Relaxed structures: ZrSe2

In a sheet of ZrSe2, every Se atom was replaced by S or Te. Each began in the structure of ZrSe2, and the atoms and the in-plane lattice relaxed within its symmetry.

A sheet of ZrTe2, relaxed in PBEsol (GPAW):
3
Lattice="3.8657 0 0 -1.9328 3.3478 0 0 0 16.4564" pbc="T T F"
Te 1.933 1.116 6.413
Zr 0 0 8.228
Te 0 2.232 10.043

A sheet of ZrS2, held on the lattice of ZrSe2, relaxed in PBEsol (GPAW):
3
Lattice="3.7362 0 0 -1.8681 3.2357 0 0 0 16.1952" pbc="T T F"
S 1.868 1.079 6.701
Zr 0 0 8.098
S 0 2.157 9.494
